Relaxed structures: Sr2Ag3AlSn4

One point defect at a time was put into Sr2Ag3AlSn4: Ag vacancy (5-fold site); Ag-on-Sn antisite (site 1 of 3). The perfect cell has 30 atoms. Its lattice was held, and the atoms relaxed.

Sr2Ag3AlSn4 (P-4m2), relaxed in PBEsol:
{"group": "P-4m2", "cell": {"a": 4.499, "c": 12.122}, "sites": [["Ag", "1a", 0, 0, 0], ["Ag", "2g", 0, 0.5, 0.3571], ["Al", "1b", 0.5, 0.5, 0], ["Sn", "1c", 0.5, 0.5, 0.5], ["Sn", "1d", 0, 0, 0.5], ["Sn", "2g", 0, 0.5, 0.1362], ["Sr", "2g", 0, 0.5, 0.7515]]}

Sr2Ag3AlSn4 (P-4m2), relaxed in r2SCAN+D3(BJ)-ATM:
{"group": "P-4m2", "cell": {"a": 4.512, "c": 12.212}, "sites": [["Ag", "1a", 0, 0, 0], ["Ag", "2g", 0, 0.5, 0.3563], ["Al", "1b", 0.5, 0.5, 0], ["Sn", "1c", 0.5, 0.5, 0.5], ["Sn", "1d", 0, 0, 0.5], ["Sn", "2g", 0, 0.5, 0.1355], ["Sr", "2g", 0, 0.5, 0.7504]]}

A neutral Ag vacancy (5-fold site) in Sr2Ag3AlSn4 (P-4m2), 30-atom cell, relaxed in r2SCAN:
29
Lattice="-4.5393 -4.5393 0 -4.5393 9.0785 0 0 0 -12.2499" pbc="T T T"
Al -2.27 2.27 -12.245
Sn -2.268 -0.003 -10.595
Sn -6.809 4.539 -10.598
Sn -2.272 4.542 -10.595
Sr -4.531 -2.276 -9.184
Sr -4.547 2.276 -9.184
Sr -4.539 6.809 -9.178
Ag -2.258 -0.013 -7.876
Ag -6.809 4.539 -7.856
Ag -2.281 4.552 -7.876
Sn -4.539 0 -6.13
Sn -6.891 2.261 -6.056
Sn -2.27 2.27 -6.135
Sn -4.532 4.616 -6.052
Sn -6.726 6.817 -6.056
Sn -4.547 9.001 -6.052
Ag -4.519 -2.291 -4.357
Ag -4.559 2.291 -4.357
Sr -6.799 -0.006 -3.071
Sr -2.28 0.006 -3.071
Sr -6.809 4.539 -3.109
Sn -4.539 6.809 -1.9
Sn -4.51 -2.307 -1.613
Sn -4.568 2.307 -1.613
Ag -4.539 0 -0.001
Al -6.927 2.275 -0.035
Ag -4.534 4.701 -0.022
Al -6.691 6.803 -0.035
Ag -4.544 8.916 -0.022

A neutral Ag vacancy (5-fold site) in Sr2Ag3AlSn4 (P-4m2), 30-atom cell, relaxed in PBEsol:
29
Lattice="-4.4992 -4.4992 0 -4.4997 8.9989 0 0 0 -12.1221" pbc="T T T"
Ag -4.499 0 -12.117
Al -2.25 2.25 -12.113
Sn -2.241 -0.01 -10.476
Sn -6.749 4.5 -10.493
Sn -2.258 4.51 -10.476
Sr -4.495 -2.252 -9.103
Sr -4.503 2.252 -9.103
Sr -4.5 6.749 -9.091
Ag -2.231 -0.02 -7.781
Ag -6.749 4.5 -7.775
Ag -2.269 4.52 -7.781
Sn -4.499 0 -6.061
Sn -2.25 2.25 -6.068
Sn -6.828 2.248 -5.977
Sn -4.499 4.576 -5.972
Sn -6.67 6.751 -5.977
Sn -4.5 8.923 -5.972
Ag -4.484 -2.268 -4.305
Ag -4.515 2.268 -4.305
Sr -6.749 4.5 -3.056
Sr -6.717 -0.027 -3.007
Sr -2.282 0.027 -3.007
Sn -4.5 6.749 -1.99
Sn -4.456 -2.299 -1.587
Sn -4.543 2.299 -1.587
Al -6.912 2.254 -0.056
Al -6.587 6.745 -0.056
Ag -4.491 4.698 -0.046
Ag -4.509 8.801 -0.046

A neutral Ag vacancy (5-fold site) in Sr2Ag3AlSn4 (P-4m2), 30-atom cell, relaxed in r2SCAN+D3(BJ)-ATM:
29
Lattice="-4.5118 -4.5118 0 -4.5118 9.0237 0 0 0 -12.2119" pbc="T T T"
Al -2.256 2.256 -12.206
Sn -2.252 -0.005 -10.56
Sn -6.768 4.512 -10.564
Sn -2.26 4.517 -10.56
Sr -4.505 -2.261 -9.154
Sr -4.518 2.261 -9.154
Sr -4.512 6.768 -9.147
Ag -2.243 -0.015 -7.854
Ag -2.269 4.527 -7.854
Ag -6.768 4.512 -7.834
Sn -4.512 0 -6.111
Sn -2.256 2.256 -6.116
Sn -6.852 2.248 -6.031
Sn -4.505 4.591 -6.028
Sn -6.684 6.776 -6.031
Sn -4.519 8.945 -6.028
Ag -4.494 -2.276 -4.339
Ag -4.529 2.276 -4.339
Sr -6.756 -0.006 -3.063
Sr -2.267 0.006 -3.063
Sr -6.768 4.512 -3.103
Sn -4.512 6.768 -1.912
Sn -4.483 -2.294 -1.609
Sn -4.541 2.294 -1.609
Ag -4.512 0 0.001
Al -6.889 2.262 -0.039
Ag -4.507 4.677 -0.027
Al -6.647 6.762 -0.039
Ag -4.516 8.859 -0.027

A neutral Ag-on-Sn antisite (site 1 of 3) in Sr2Ag3AlSn4 (P-4m2), 30-atom cell, relaxed in r2SCAN:
{"group": "C222", "cell": {"a": 6.419, "b": 19.258, "c": 12.25}, "sites": [["Ag", "2b", 0, 0.5, 0], ["Ag", "2d", 0, 0, 0.5], ["Ag", "4g", 0, 0.1667, 0], ["Ag", "4k", 0.25, 0.25, 0.642], ["Ag", "8l", 0.2428, 0.4167, 0.3583], ["Al", "2a", 0, 0, 0], ["Al", "4g", 0, 0.333, 0], ["Sn", "2c", 0, 0.5, 0.5], ["Sn", "4h", 0, 0.1608, 0.5], ["Sn", "4h", 0, 0.3296, 0.5], ["Sn", "4k", 0.25, 0.25, 0.864], ["Sn", "8l", 0.2495, 0.0833, 0.1362], ["Sr", "4k", 0.25, 0.25, 0.2517], ["Sr", "8l", 0.2499, 0.4169, 0.7478]]}

A neutral Ag-on-Sn antisite (site 1 of 3) in Sr2Ag3AlSn4 (P-4m2), 30-atom cell, relaxed in PBEsol:
{"group": "C222", "cell": {"a": 6.363, "b": 19.09, "c": 12.122}, "sites": [["Ag", "2b", 0, 0.5, 0], ["Ag", "2d", 0, 0, 0.5], ["Ag", "4g", 0, 0.1671, 0], ["Ag", "4k", 0.25, 0.25, 0.6407], ["Ag", "8l", 0.2426, 0.4169, 0.3583], ["Al", "2a", 0, 0, 0], ["Al", "4g", 0, 0.3326, 0], ["Sn", "2c", 0, 0.5, 0.5], ["Sn", "4h", 0, 0.16, 0.5], ["Sn", "4h", 0, 0.3301, 0.5], ["Sn", "4k", 0.25, 0.25, 0.8625], ["Sn", "8l", 0.2499, 0.4165, 0.1367], ["Sr", "4k", 0.25, 0.25, 0.2513], ["Sr", "8l", 0.2488, 0.0828, 0.7485]]}

A neutral Ag-on-Sn antisite (site 1 of 3) in Sr2Ag3AlSn4 (P-4m2), 30-atom cell, relaxed in r2SCAN+D3(BJ)-ATM:
{"group": "C222", "cell": {"a": 6.381, "b": 19.142, "c": 12.212}, "sites": [["Ag", "2b", 0, 0.5, 0], ["Ag", "2d", 0, 0, 0.5], ["Ag", "4g", 0, 0.1667, 0], ["Ag", "4k", 0.25, 0.25, 0.6421], ["Ag", "8l", 0.2428, 0.4168, 0.358], ["Al", "2a", 0, 0, 0], ["Al", "4g", 0, 0.333, 0], ["Sn", "2c", 0, 0.5, 0.5], ["Sn", "4h", 0, 0.1607, 0.5], ["Sn", "4h", 0, 0.3297, 0.5], ["Sn", "4k", 0.25, 0.25, 0.8637], ["Sn", "8l", 0.2495, 0.0833, 0.1364], ["Sr", "4k", 0.25, 0.25, 0.2518], ["Sr", "8l", 0.2499, 0.0831, 0.7477]]}
